Relaxed structures: Ca2LaAlN

One point defect at a time was put into Ca2LaAlN: Al vacancy; Ca vacancy; Ca-on-La antisite. The perfect cell has 30 atoms. Its lattice was held, and the atoms relaxed.

Ca2LaAlN (P4/mmm), relaxed in r2SCAN+SOC:
{"group": "P4/mmm", "cell": {"a": 4.937, "c": 5.029}, "sites": [["Al", "1c", 0.5, 0.5, 0], ["Ca", "2e", 0, 0.5, 0.5], ["La", "1a", 0, 0, 0], ["N", "1b", 0, 0, 0.5]]}

A neutral Al vacancy in Ca2LaAlN (P4/mmm), 30-atom cell, relaxed in r2SCAN:
{"group": "C2/m", "cell": {"a": 14.094, "b": 9.877, "c": 11.202, "beta": 109.35}, "sites": [["Al", "2a", 0, 0, 0], ["Al", "4i", 0.1654, 0.5, 0.6684], ["Al", "4i", 0.1677, 0, 0.6671], ["Ca", "4f", 0.25, 0.25, 0.5], ["Ca", "4i", 0.0848, 0.5, 0.3434], ["Ca", "4i", 0.0848, 0, 0.335], ["Ca", "4i", 0.245, 0, 0.0016], ["Ca", "8j", 0.0856, 0.2428, 0.8288], ["La", "4h", 0, 0.2483, 0.5], ["La", "8j", 0.1683, 0.2476, 0.1702], ["N", "4e", 0.25, 0.25, 0], ["N", "8j", 0.083, 0.2522, 0.3293]]}

A neutral Al vacancy in Ca2LaAlN (P4/mmm), 30-atom cell, relaxed in PBEsol:
{"group": "C2/m", "cell": {"a": 13.957, "b": 9.706, "c": 11.142, "beta": 110.12}, "sites": [["Al", "2a", 0, 0, 0], ["Al", "4i", 0.1653, 0.5, 0.6679], ["Al", "4i", 0.1673, 0, 0.6665], ["Ca", "4f", 0.25, 0.25, 0.5], ["Ca", "4i", 0.0844, 0.5, 0.343], ["Ca", "4i", 0.0851, 0, 0.3346], ["Ca", "4i", 0.2458, 0, 0.0019], ["Ca", "8j", 0.0854, 0.2426, 0.8291], ["La", "4h", 0, 0.2476, 0.5], ["La", "8j", 0.1681, 0.2479, 0.1699], ["N", "4e", 0.25, 0.25, 0], ["N", "8j", 0.0833, 0.252, 0.3292]]}

A neutral Al vacancy in Ca2LaAlN (P4/mmm), 30-atom cell, relaxed in r2SCAN+SOC:
{"group": "C2/m", "cell": {"a": 14.095, "b": 9.874, "c": 11.204, "beta": 109.38}, "sites": [["Al", "2a", 0, 0, 0], ["Al", "4i", 0.1653, 0.5, 0.6683], ["Al", "4i", 0.1676, 0, 0.6671], ["Ca", "4f", 0.25, 0.25, 0.5], ["Ca", "4i", 0.0847, 0, 0.335], ["Ca", "4i", 0.0848, 0.5, 0.3432], ["Ca", "4i", 0.2451, 0, 0.0014], ["Ca", "8j", 0.0855, 0.2428, 0.8289], ["La", "4h", 0, 0.2485, 0.5], ["La", "8j", 0.1684, 0.2473, 0.1703], ["N", "4e", 0.25, 0.25, 0], ["N", "8j", 0.083, 0.2522, 0.3293]]}

A neutral Ca vacancy in Ca2LaAlN (P4/mmm), 30-atom cell, relaxed in r2SCAN:
{"group": "C2/m", "cell": {"a": 14.094, "b": 9.877, "c": 11.202, "beta": 109.35}, "sites": [["Al", "4i", 0.0854, 0, 0.3311], ["Al", "4i", 0.0951, 0.5, 0.3486], ["Al", "4i", 0.2335, 0, 0.9955], ["Ca", "2a", 0, 0, 0], ["Ca", "4h", 0, 0.2545, 0.5], ["Ca", "4i", 0.1547, 0, 0.6722], ["Ca", "4i", 0.1717, 0.5, 0.6683], ["Ca", "8j", 0.1722, 0.261, 0.1665], ["La", "4f", 0.25, 0.25, 0.5], ["La", "8j", 0.0746, 0.2795, 0.844], ["N", "4g", 0, 0.2362, 0], ["N", "8j", 0.1655, 0.2495, 0.6673]]}

A neutral Ca vacancy in Ca2LaAlN (P4/mmm), 30-atom cell, relaxed in PBEsol:
{"group": "C2/m", "cell": {"a": 13.957, "b": 9.706, "c": 11.142, "beta": 110.12}, "sites": [["Al", "4i", 0.0838, 0, 0.3295], ["Al", "4i", 0.0954, 0.5, 0.3501], ["Al", "4i", 0.2309, 0, 0.994], ["Ca", "2a", 0, 0, 0], ["Ca", "4h", 0, 0.2564, 0.5], ["Ca", "4i", 0.1537, 0, 0.6707], ["Ca", "4i", 0.1743, 0.5, 0.6706], ["Ca", "8j", 0.1707, 0.2648, 0.1657], ["La", "4f", 0.25, 0.25, 0.5], ["La", "8j", 0.0754, 0.2809, 0.8435], ["N", "4g", 0, 0.2387, 0], ["N", "8j", 0.166, 0.2493, 0.6675]]}

A neutral Ca vacancy in Ca2LaAlN (P4/mmm), 30-atom cell, relaxed in r2SCAN+SOC:
{"group": "C2/m", "cell": {"a": 14.095, "b": 9.874, "c": 11.204, "beta": 109.38}, "sites": [["Al", "4i", 0.0852, 0, 0.3311], ["Al", "4i", 0.0948, 0.5, 0.3486], ["Al", "4i", 0.2337, 0, 0.9956], ["Ca", "2a", 0, 0, 0], ["Ca", "4h", 0, 0.2545, 0.5], ["Ca", "4i", 0.1548, 0, 0.6721], ["Ca", "4i", 0.1718, 0.5, 0.6684], ["Ca", "8j", 0.172, 0.2613, 0.1664], ["La", "4f", 0.25, 0.25, 0.5], ["La", "8j", 0.0748, 0.2792, 0.8439], ["N", "4g", 0, 0.2364, 0], ["N", "8j", 0.1656, 0.2495, 0.6673]]}

A neutral Ca-on-La antisite in Ca2LaAlN (P4/mmm), 30-atom cell, relaxed in r2SCAN:
{"group": "C2/m", "cell": {"a": 14.094, "b": 9.877, "c": 11.202, "beta": 109.35}, "sites": [["Al", "4h", 0, 0.2513, 0.5], ["Al", "8j", 0.1696, 0.2545, 0.169], ["Ca", "2a", 0, 0, 0], ["Ca", "4f", 0.25, 0.25, 0.5], ["Ca", "4i", 0.0834, 0, 0.3301], ["Ca", "4i", 0.0835, 0.5, 0.335], ["Ca", "4i", 0.2474, 0, 0.9999], ["Ca", "8j", 0.0817, 0.2483, 0.8356], ["La", "2b", 0, 0.5, 0], ["La", "4i", 0.1632, 0, 0.667], ["La", "4i", 0.1681, 0.5, 0.6686], ["N", "4i", 0.083, 0.5, 0.8345], ["N", "4i", 0.0849, 0, 0.8294], ["N", "4i", 0.2491, 0.5, 0.5032]]}

A neutral Ca-on-La antisite in Ca2LaAlN (P4/mmm), 30-atom cell, relaxed in PBEsol:
{"group": "C2/m", "cell": {"a": 13.957, "b": 9.706, "c": 11.142, "beta": 110.12}, "sites": [["Al", "4h", 0, 0.2515, 0.5], ["Al", "8j", 0.17, 0.2553, 0.1692], ["Ca", "2a", 0, 0, 0], ["Ca", "4f", 0.25, 0.25, 0.5], ["Ca", "4i", 0.0838, 0, 0.33], ["Ca", "4i", 0.0838, 0.5, 0.3346], ["Ca", "4i", 0.2477, 0, 0.9999], ["Ca", "8j", 0.0818, 0.2485, 0.8356], ["La", "2b", 0, 0.5, 0], ["La", "4i", 0.1625, 0, 0.6662], ["La", "4i", 0.1677, 0.5, 0.6685], ["N", "4i", 0.0831, 0.5, 0.8344], ["N", "4i", 0.085, 0, 0.8289], ["N", "4i", 0.2491, 0.5, 0.5032]]}

A neutral Ca-on-La antisite in Ca2LaAlN (P4/mmm), 30-atom cell, relaxed in r2SCAN+SOC:
{"group": "C2/m", "cell": {"a": 14.095, "b": 9.874, "c": 11.204, "beta": 109.38}, "sites": [["Al", "4h", 0, 0.2511, 0.5], ["Al", "8j", 0.1696, 0.2543, 0.1689], ["Ca", "2a", 0, 0, 0], ["Ca", "4f", 0.25, 0.25, 0.5], ["Ca", "4i", 0.0834, 0, 0.33], ["Ca", "4i", 0.0836, 0.5, 0.3348], ["Ca", "4i", 0.2474, 0, 0], ["Ca", "8j", 0.0818, 0.2483, 0.8357], ["La", "2b", 0, 0.5, 0], ["La", "4i", 0.1633, 0, 0.6671], ["La", "4i", 0.1679, 0.5, 0.6685], ["N", "4i", 0.083, 0.5, 0.8345], ["N", "4i", 0.0849, 0, 0.8294], ["N", "4i", 0.2491, 0.5, 0.5031]]}
